Computed properties of FePd3Cu3Al (P-4m2)

FePd3Cu3Al was derived from FePd3Ni3Al (P-4m2; itself made from Ni3Fe by substitution) by replacing Ni by Cu.

Method
Structure relaxed by PBEsol in the program GPAW. Also run on that structure: SCAN (VASP). Relaxed separately: the machine-learned potential PET-OMat-S.

Computing times, on virtual CPUs of a shared server
Method | k-points | One run
PBEsol (GPAW) | 10×10×5 | 3.6 min on 8 CPUs
SCAN (VASP) | 10×10×5 | not given
PET-OMat-S | n/a | under 1 s on 1 CPU
One run is the wall time to compute the 8-atom cell from scratch, at fixed geometry with those k-points, plus any analysis of its bands, orbitals and charges, which differs between methods.

The density of states is a broadened average over interpolated bands, and can be 20% or more from the value at the Fermi level itself. The spins were started parallel, and another order may lie lower.

Structure
The crystal is tetragonal, P-4m2 (No. 115), with a = 3.701 Å, c = 7.602 Å. Its sites are Al 1d (0, 0, 1/2); Fe 1a (0, 0, 0); Cu 2g (0, 1/2, 0.253), 1c (1/2, 1/2, 1/2); Pd 1b (1/2, 1/2, 0), 2g (1/2, 0, 0.260).

Properties
Property | PBEsol | PET-OMat-S | SCAN
Formation energy (eV/atom) | −0.237 | −0.248 | n/a
Spin moment per atom (μB) | 0.45 | n/a | 0.47
Volume per atom (Å³) | 13.02 | 13.53 | n/a
Bulk modulus (GPa) | n/a | 149 | n/a
Density of states at E_F (states/eV per atom) | 0.60 | n/a | 0.52

It has no band gap in PBEsol, and the states at the Fermi level are mainly Fe d and Pd d.

Stability
At 0 K, PET-OMat-S finds no imaginary vibration in a supercell of 32 atoms.